Crystal record: TiNi3Si8 (R-3m)

The starting structure is that of NiSi2 (Fm-3m), with 1/4 of the Ni replaced by Ti in one ordered arrangement.

r2SCAN: meta-GGA DFT (our DFT code), gave the structure
PBEsol: plane-wave DFT (our DFT code), relaxed for itself
MACE-MPA-0: machine-learned potential, relaxed for itself
HSE06: hybrid DFT (our DFT code), relaxed for itself

Computing times, on virtual CPUs of a shared AMD EPYC server
Method | k-points | One run
r2SCAN (our DFT code) | 10×10×10 | 1.7 min on 1 CPU
r2SCAN (VASP) | 10×10×10 | not given
PBEsol (our DFT code) | 10×10×10 | 75 s on 1 CPU
LAK (VASP) | 10×10×10 | not given
HSE06 (our DFT code) | 10×10×10 | 70 s on 16 CPUs
MACE-MPA-0 | n/a | under 1 s on 1 CPU
One run is the wall time to compute the 12-atom cell from scratch, at fixed geometry with those k-points, plus any analysis of its bands, orbitals and charges, which differs between methods.

The properties listed below are for a state with no moment on Ni. HSE06 tends to make a metal's bands too wide and its moments too large, so a GGA is often nearer to measurement. The density of states is a broadened average over interpolated bands, and can be 20% or more from the value at the Fermi level itself.

The crystal is trigonal (R-3m). Its primitive cell in extended XYZ format, in Å:
12
Lattice="1.8623 -3.2256 0 1.8623 3.2256 0 0 -2.1504 13.7892" pbc="T T T"
Si 1.862 -3.226 12.943
Si 1.862 1.075 11.455
Si 1.862 -1.075 9.63
Si 1.862 -3.226 8.354
Si 1.862 1.075 5.435
Si 1.862 -1.075 4.159
Si 1.862 -3.226 2.334
Si 1.862 1.075 0.847
Ti 1.862 -1.075 6.895
Ni 0 0 0
Ni 1.862 -3.226 10.64
Ni 1.862 1.075 3.149

At 0 K, PBEsol finds no imaginary vibration at the zone centre.

Property | Method and value
Formation energy (eV/atom) | r2SCAN gives −0.328, PBEsol gives −0.418, MACE-MPA-0 gives −0.337, HSE06 gives −0.333
Bulk modulus (GPa) | PBEsol gives 145, MACE-MPA-0 gives 142
Density of states within 0.4 eV of E_F (states/eV per atom) | r2SCAN gives 0.36, PBEsol gives 0.39, HSE06 gives 0.30
Shear modulus (GPa) | PBEsol gives 56, MACE-MPA-0 gives 55

VdW-DF2 in the program VASP disagrees on the formation energy, giving −0.030 eV/atom.